Relaxed structures: LiRh2Ge

In LiRh2Ge, a fraction x of the Ge atoms was replaced by Si. Every composition used one cell of 12 atoms with 3 of these sites, and the atoms and the lattice relaxed.

LiRh2Ge (Immm), relaxed in r2SCAN (our DFT code):
{"group": "Immm", "cell": {"a": 4.144, "b": 4.145, "c": 5.857}, "sites": [["Ge", "2c", 0, 0, 0.5], ["Li", "2a", 0, 0, 0], ["Rh", "4j", 0, 0.5, 0.2501]]}

LiRh2Ge (started in Immm), relaxed in PBEsol (our DFT code):
{"group": "I4/mmm", "cell": {"a": 4.128, "c": 5.833}, "sites": [["Ge", "2b", 0, 0, 0.5], ["Li", "2a", 0, 0, 0], ["Rh", "4d", 0, 0.5, 0.25]]}

LiRh2Ge (started in Immm), relaxed in LDA (VASP):
{"group": "I4/mmm", "cell": {"a": 4.107, "c": 5.803}, "sites": [["Ge", "2b", 0, 0, 0.5], ["Li", "2a", 0, 0, 0], ["Rh", "4d", 0, 0.5, 0.25]]}

LiRh2Ge (started in Immm), relaxed in TM (VASP):
{"group": "I4/mmm", "cell": {"a": 4.139, "c": 5.844}, "sites": [["Ge", "2b", 0, 0, 0.5], ["Li", "2a", 0, 0, 0], ["Rh", "4d", 0, 0.5, 0.25]]}

LiRh2Ge (Immm), relaxed in r2SCAN+rVV10 (our DFT code):
{"group": "Immm", "cell": {"a": 4.131, "b": 4.132, "c": 5.838}, "sites": [["Ge", "2c", 0, 0, 0.5], ["Li", "2a", 0, 0, 0], ["Rh", "4j", 0, 0.5, 0.2501]]}

LiRh2Ge (Immm), relaxed in HSE06 (our DFT code):
{"group": "Immm", "cell": {"a": 4.126, "b": 4.128, "c": 5.833}, "sites": [["Ge", "2c", 0, 0, 0.5], ["Li", "2a", 0, 0, 0], ["Rh", "4j", 0, 0.5, 0.2501]]}

Li3Rh6SiGe2 (Immm), relaxed in PBEsol (our DFT code):
{"group": "Immm", "cell": {"a": 4.101, "b": 5.801, "c": 12.3}, "sites": [["Ge", "4j", 0, 0.5, 0.3339], ["Li", "2a", 0, 0, 0], ["Li", "4i", 0, 0, 0.3317], ["Rh", "4h", 0, 0.244, 0.5], ["Rh", "8l", 0, 0.253, 0.1645], ["Si", "2d", 0, 0.5, 0]]}

Li3Rh6SiGe2 (Immm), relaxed in LDA (VASP):
{"group": "Immm", "cell": {"a": 4.08, "b": 5.771, "c": 12.238}, "sites": [["Ge", "4j", 0, 0.5, 0.3339], ["Li", "2a", 0, 0, 0], ["Li", "4i", 0, 0, 0.3317], ["Rh", "4h", 0, 0.2439, 0.5], ["Rh", "8l", 0, 0.253, 0.1645], ["Si", "2d", 0, 0.5, 0]]}

Li3Rh6SiGe2 (Immm), relaxed in r2SCAN+rVV10 (our DFT code):
{"group": "Immm", "cell": {"a": 4.104, "b": 5.806, "c": 12.31}, "sites": [["Ge", "4j", 0, 0.5, 0.3339], ["Li", "2a", 0, 0, 0], ["Li", "4i", 0, 0, 0.3318], ["Rh", "4h", 0, 0.244, 0.5], ["Rh", "8l", 0, 0.253, 0.1645], ["Si", "2d", 0, 0.5, 0]]}

Li3Rh6SiGe2 (Immm), relaxed in HSE06 (our DFT code):
{"group": "Immm", "cell": {"a": 4.1, "b": 5.798, "c": 12.292}, "sites": [["Ge", "4j", 0, 0.5, 0.3339], ["Li", "2a", 0, 0, 0], ["Li", "4i", 0, 0, 0.3318], ["Rh", "4h", 0, 0.244, 0.5], ["Rh", "8l", 0, 0.253, 0.1645], ["Si", "2d", 0, 0.5, 0]]}

Li3Rh6Si2Ge (Immm), relaxed in PBEsol (our DFT code):
{"group": "Immm", "cell": {"a": 4.075, "b": 5.763, "c": 12.22}, "sites": [["Ge", "2d", 0, 0.5, 0], ["Li", "2a", 0, 0, 0], ["Li", "4i", 0, 0, 0.3348], ["Rh", "4h", 0, 0.2556, 0.5], ["Rh", "8l", 0, 0.2471, 0.1685], ["Si", "4j", 0, 0.5, 0.3327]]}

Li3Rh6Si2Ge (Immm), relaxed in r2SCAN+rVV10 (our DFT code):
{"group": "Immm", "cell": {"a": 4.078, "b": 5.768, "c": 12.229}, "sites": [["Ge", "2d", 0, 0.5, 0], ["Li", "2a", 0, 0, 0], ["Li", "4i", 0, 0, 0.3347], ["Rh", "4h", 0, 0.2555, 0.5], ["Rh", "8l", 0, 0.2471, 0.1685], ["Si", "4j", 0, 0.5, 0.3327]]}

Li3Rh6Si2Ge (Immm), relaxed in HSE06 (our DFT code):
{"group": "Immm", "cell": {"a": 4.073, "b": 5.759, "c": 12.209}, "sites": [["Ge", "2d", 0, 0.5, 0], ["Li", "2a", 0, 0, 0], ["Li", "4i", 0, 0, 0.3347], ["Rh", "4h", 0, 0.2555, 0.5], ["Rh", "8l", 0, 0.2471, 0.1686], ["Si", "4j", 0, 0.5, 0.3327]]}

LiRh2Si (Immm), relaxed in r2SCAN (our DFT code):
{"group": "Immm", "cell": {"a": 4.061, "b": 4.062, "c": 5.741}, "sites": [["Li", "2a", 0, 0, 0], ["Rh", "4j", 0, 0.5, 0.2501], ["Si", "2c", 0, 0, 0.5]]}

LiRh2Si (Immm), relaxed in PBEsol (our DFT code):
{"group": "Immm", "cell": {"a": 4.048, "b": 4.049, "c": 5.722}, "sites": [["Li", "2a", 0, 0, 0], ["Rh", "4j", 0, 0.5, 0.2501], ["Si", "2c", 0, 0, 0.5]]}

LiRh2Si (Immm), relaxed in TM (VASP):
{"group": "Immm", "cell": {"a": 4.055, "b": 4.057, "c": 5.733}, "sites": [["Li", "2a", 0, 0, 0], ["Rh", "4j", 0, 0.5, 0.2501], ["Si", "2c", 0, 0, 0.5]]}

LiRh2Si (Immm), relaxed in r2SCAN+rVV10 (our DFT code):
{"group": "Immm", "cell": {"a": 4.05, "b": 4.052, "c": 5.726}, "sites": [["Li", "2a", 0, 0, 0], ["Rh", "4j", 0, 0.5, 0.2501], ["Si", "2c", 0, 0, 0.5]]}

LiRh2Si (Immm), relaxed in HSE06 (our DFT code):
{"group": "Immm", "cell": {"a": 4.043, "b": 4.046, "c": 5.717}, "sites": [["Li", "2a", 0, 0, 0], ["Rh", "4j", 0, 0.5, 0.2501], ["Si", "2c", 0, 0, 0.5]]}
